Relaxed structures: SnGe2SiSe8

Biaxial strain was applied to SnGe2SiSe8 in the (100) plane. Positive strain is tensile. The atoms and the rest of the lattice relaxed, so that the only stress is the imposed one.

SnGe2SiSe8 (P-4), relaxed in HSE06 (VASP):
{"group": "P-4", "cell": {"a": 6.023, "c": 9.673}, "sites": [["Ge", "2g", 0, 0.5, 0.2634], ["Se", "4h", 0.2261, 0.244, 0.3868], ["Se", "4h", 0.2335, 0.7405, 0.1376], ["Si", "1b", 0, 0, 0.5], ["Sn", "1c", 0.5, 0.5, 0]]}

SnGe2SiSe8 (P-4), -1% biaxial strain in the (100) plane, relaxed in HSE06 (VASP):
{"group": "P2", "cell": {"a": 5.964, "b": 9.574, "c": 6.055, "beta": 90.01}, "sites": [["Ge", "1b", 0, 0.7359, 0.5], ["Ge", "1c", 0.5, 0.2625, 0], ["Se", "2e", 0.2295, 0.6133, 0.7562], ["Se", "2e", 0.2333, 0.8624, 0.2588], ["Se", "2e", 0.2441, 0.3869, 0.2268], ["Se", "2e", 0.2559, 0.1373, 0.7669], ["Si", "1a", 0, 0.5009, 0], ["Sn", "1d", 0.5, 0.0009, 0.5]]}

SnGe2SiSe8 (P-4), -1% biaxial strain in the (100) plane, relaxed in PBEsol (VASP):
{"group": "P2", "cell": {"a": 5.759, "b": 9.648, "c": 5.852, "beta": 90.02}, "sites": [["Ge", "1b", 0, 0.2635, 0.5], ["Ge", "1c", 0.5, 0.738, 0], ["Se", "2e", 0.2309, 0.1366, 0.7604], ["Se", "2e", 0.2363, 0.8638, 0.2305], ["Se", "2e", 0.2437, 0.613, 0.7551], ["Se", "2e", 0.2481, 0.3868, 0.2438], ["Si", "1a", 0, 0.4991, 0], ["Sn", "1d", 0.5, 0.9991, 0.5]]}

SnGe2SiSe8 (P-4), -1% biaxial strain in the (100) plane, relaxed in r2SCAN (VASP):
{"group": "P2", "cell": {"a": 5.906, "b": 9.627, "c": 6.0, "beta": 90.02}, "sites": [["Ge", "1b", 0, 0.2638, 0.5], ["Ge", "1c", 0.5, 0.7379, 0], ["Se", "2e", 0.2325, 0.1373, 0.747], ["Se", "2e", 0.2349, 0.3866, 0.2437], ["Se", "2e", 0.2439, 0.6131, 0.768], ["Se", "2e", 0.2499, 0.863, 0.2321], ["Si", "1a", 0, 0.4991, 0], ["Sn", "1d", 0.5, 0.9991, 0.5]]}

SnGe2SiSe8 (P-4), -0.5% biaxial strain in the (100) plane, relaxed in HSE06 (VASP):
{"group": "P2", "cell": {"a": 5.994, "b": 9.622, "c": 6.039, "beta": 90.02}, "sites": [["Ge", "1b", 0, 0.2638, 0.5], ["Ge", "1c", 0.5, 0.7371, 0], ["Se", "2e", 0.2279, 0.3868, 0.244], ["Se", "2e", 0.2334, 0.1376, 0.7409], ["Se", "2e", 0.244, 0.6131, 0.7736], ["Se", "2e", 0.2577, 0.8625, 0.2333], ["Si", "1a", 0, 0.4995, 0], ["Sn", "1d", 0.5, 0.9996, 0.5]]}

SnGe2SiSe8 (P-4), -0.5% biaxial strain in the (100) plane, relaxed in PBEsol (VASP):
{"group": "P2", "cell": {"a": 5.788, "b": 9.697, "c": 5.835, "beta": 90.01}, "sites": [["Ge", "1b", 0, 0.2631, 0.5], ["Ge", "1c", 0.5, 0.7376, 0], ["Se", "2e", 0.231, 0.1367, 0.7603], ["Se", "2e", 0.2381, 0.8635, 0.2308], ["Se", "2e", 0.2438, 0.613, 0.7552], ["Se", "2e", 0.2463, 0.3869, 0.2438], ["Si", "1a", 0, 0.4996, 0], ["Sn", "1d", 0.5, 0.9996, 0.5]]}

SnGe2SiSe8 (P-4), -0.5% biaxial strain in the (100) plane, relaxed in r2SCAN (VASP):
{"group": "P2", "cell": {"a": 5.936, "b": 9.675, "c": 5.982, "beta": 90.01}, "sites": [["Ge", "1b", 0, 0.2634, 0.5], ["Ge", "1c", 0.5, 0.7374, 0], ["Se", "2e", 0.2325, 0.1373, 0.7468], ["Se", "2e", 0.2332, 0.3867, 0.2438], ["Se", "2e", 0.2439, 0.6131, 0.7681], ["Se", "2e", 0.2517, 0.8629, 0.2323], ["Si", "1a", 0, 0.4996, 0], ["Sn", "1d", 0.5, 0.9995, 0.5]]}

SnGe2SiSe8 (P-4), +0.5% biaxial strain in the (100) plane, relaxed in HSE06 (VASP):
{"group": "P2", "cell": {"a": 6.009, "b": 9.719, "c": 6.054, "beta": 90.01}, "sites": [["Ge", "1b", 0, 0.2638, 0.5], ["Ge", "1c", 0.5, 0.7369, 0], ["Se", "2e", 0.2257, 0.3868, 0.7561], ["Se", "2e", 0.2338, 0.1379, 0.2613], ["Se", "2e", 0.2441, 0.6131, 0.2245], ["Se", "2e", 0.2599, 0.8623, 0.7665], ["Si", "1a", 0, 0.4996, 0], ["Sn", "1d", 0.5, 0.9995, 0.5]]}

SnGe2SiSe8 (P-4), +0.5% biaxial strain in the (100) plane, relaxed in PBEsol (VASP):
{"group": "P2", "cell": {"a": 5.8, "b": 9.794, "c": 5.846, "beta": 90.0}, "sites": [["Ge", "1b", 0, 0.7369, 0.5], ["Ge", "1c", 0.5, 0.2624, 0], ["Se", "2e", 0.2315, 0.863, 0.7582], ["Se", "2e", 0.2402, 0.1368, 0.2313], ["Se", "2e", 0.2438, 0.387, 0.7571], ["Se", "2e", 0.2444, 0.6131, 0.2438], ["Si", "1a", 0, 0.5004, 0], ["Sn", "1d", 0.5, 0.0005, 0.5]]}

SnGe2SiSe8 (P-4), +0.5% biaxial strain in the (100) plane, relaxed in r2SCAN (VASP):
{"group": "P2", "cell": {"a": 5.948, "b": 9.772, "c": 5.995, "beta": 90.01}, "sites": [["Ge", "1b", 0, 0.7363, 0.5], ["Ge", "1c", 0.5, 0.2628, 0], ["Se", "2e", 0.2315, 0.6132, 0.2438], ["Se", "2e", 0.2329, 0.8624, 0.7447], ["Se", "2e", 0.2438, 0.3869, 0.7699], ["Se", "2e", 0.2538, 0.1375, 0.2326], ["Si", "1a", 0, 0.5004, 0], ["Sn", "1d", 0.5, 0.0005, 0.5]]}

SnGe2SiSe8 (P-4), +1% biaxial strain in the (100) plane, relaxed in HSE06 (VASP):
{"group": "P2", "cell": {"a": 5.994, "b": 9.767, "c": 6.084, "beta": 90.0}, "sites": [["Ge", "1b", 0, 0.2642, 0.5], ["Ge", "1c", 0.5, 0.7373, 0], ["Se", "2e", 0.2253, 0.3868, 0.7561], ["Se", "2e", 0.234, 0.138, 0.2631], ["Se", "2e", 0.2441, 0.613, 0.2229], ["Se", "2e", 0.2604, 0.8623, 0.7664], ["Si", "1a", 0, 0.4992, 0], ["Sn", "1d", 0.5, 0.9991, 0.5]]}

SnGe2SiSe8 (P-4), +1% biaxial strain in the (100) plane, relaxed in PBEsol (VASP):
{"group": "P2", "cell": {"a": 5.782, "b": 9.843, "c": 5.875, "beta": 90.0}, "sites": [["Ge", "1b", 0, 0.7365, 0.5], ["Ge", "1c", 0.5, 0.2621, 0], ["Se", "2e", 0.2318, 0.8628, 0.7564], ["Se", "2e", 0.2404, 0.1369, 0.2314], ["Se", "2e", 0.2438, 0.387, 0.7588], ["Se", "2e", 0.2442, 0.6131, 0.2438], ["Si", "1a", 0, 0.5008, 0], ["Sn", "1d", 0.5, 0.0009, 0.5]]}

SnGe2SiSe8 (P-4), +1% biaxial strain in the (100) plane, relaxed in r2SCAN (VASP):
{"group": "P2", "cell": {"a": 5.931, "b": 9.821, "c": 6.025, "beta": 90.02}, "sites": [["Ge", "1b", 0, 0.736, 0.5], ["Ge", "1c", 0.5, 0.2624, 0], ["Se", "2e", 0.2312, 0.6132, 0.2438], ["Se", "2e", 0.2331, 0.8622, 0.743], ["Se", "2e", 0.2439, 0.387, 0.7716], ["Se", "2e", 0.254, 0.1375, 0.2327], ["Si", "1a", 0, 0.5008, 0], ["Sn", "1d", 0.5, 0.0009, 0.5]]}

SnGe2SiSe8 (P-4), +1% biaxial strain in the (100) plane, other dimensions held, relaxed in HSE06 (VASP):
{"group": "P2", "cell": {"a": 6.024, "b": 9.767, "c": 6.084, "beta": 90.0}, "sites": [["Ge", "1b", 0, 0.7361, 0.5], ["Ge", "1c", 0.5, 0.263, 0], ["Se", "2e", 0.2239, 0.6131, 0.244], ["Se", "2e", 0.234, 0.862, 0.7363], ["Se", "2e", 0.2441, 0.387, 0.7777], ["Se", "2e", 0.2619, 0.1378, 0.2338], ["Si", "1a", 0, 0.5005, 0], ["Sn", "1d", 0.5, 0.0006, 0.5]]}

SnGe2SiSe8 (P-4), +1% biaxial strain in the (100) plane, other dimensions held, relaxed in PBEsol (VASP):
{"group": "P2", "cell": {"a": 5.817, "b": 9.843, "c": 5.875, "beta": 90.0}, "sites": [["Ge", "1b", 0, 0.7367, 0.5], ["Ge", "1c", 0.5, 0.2624, 0], ["Se", "2e", 0.2319, 0.8628, 0.7557], ["Se", "2e", 0.2423, 0.137, 0.2316], ["Se", "2e", 0.2424, 0.6131, 0.2438], ["Se", "2e", 0.2438, 0.387, 0.7595], ["Si", "1a", 0, 0.5005, 0], ["Sn", "1d", 0.5, 0.0006, 0.5]]}

SnGe2SiSe8 (P-4), +1% biaxial strain in the (100) plane, other dimensions held, relaxed in r2SCAN (VASP):
{"group": "P2", "cell": {"a": 5.965, "b": 9.821, "c": 6.025, "beta": 90.0}, "sites": [["Ge", "1b", 0, 0.7362, 0.5], ["Ge", "1c", 0.5, 0.2628, 0], ["Se", "2e", 0.2295, 0.6131, 0.2438], ["Se", "2e", 0.2331, 0.8622, 0.7423], ["Se", "2e", 0.2439, 0.387, 0.7722], ["Se", "2e", 0.2558, 0.1376, 0.2328], ["Si", "1a", 0, 0.5005, 0], ["Sn", "1d", 0.5, 0.0006, 0.5]]}
